Relaxed structures: B4C

In B4C, every C atom was replaced by Si or Ge. Each began in the structure of B4C, and the atoms and the lattice relaxed within its symmetry.

B4C (R-3m), relaxed in LDA (GPAW):
{"group": "R-3m", "cell": {"a": 5.573, "c": 11.959}, "sites": [["B", "18h", 0.0019, 0.5009, 0.3072], ["B", "18h", 0.1078, 0.2156, 0.8862], ["C", "3b", 0, 0, 0.5], ["C", "6c", 0, 0, 0.3895]]}

B4Si (R-3m), unstable to distortion according to a learned potential, relaxed in LDA (GPAW):
{"group": "R-3m", "cell": {"a": 6.136, "c": 12.249}, "sites": [["B", "18h", 0.0313, 0.5157, 0.6938], ["B", "18h", 0.1029, 0.2058, 0.8828], ["Si", "3b", 0, 0, 0.5], ["Si", "6c", 0, 0, 0.3225]]}
